Relaxed structures: W2TeO9

The Te and W atoms of W2TeO9 were arranged in different patterns on the sites that they share. All patterns used one cell of 24 atoms with 6 of these sites, and the atoms and the lattice relaxed.

W2TeO9 (Imma), Imma order with 44% unlike pairs, unstable to distortion according to a learned potential, relaxed in PBE:
{"group": "Imma", "cell": {"a": 7.392, "b": 7.653, "c": 12.852}, "sites": [["O", "4b", 0, 0, 0.5], ["O", "4e", 0, 0.25, 0.2142], ["O", "4e", 0, 0.25, 0.8007], ["O", "8g", 0.25, 0.0027, 0.25], ["O", "8i", 0.1776, 0.25, 0.394], ["O", "8i", 0.1854, 0.25, 0.6059], ["Te", "4d", 0.25, 0.25, 0.75], ["W", "4c", 0.25, 0.25, 0.25], ["W", "4e", 0, 0.25, 0.5001]]}
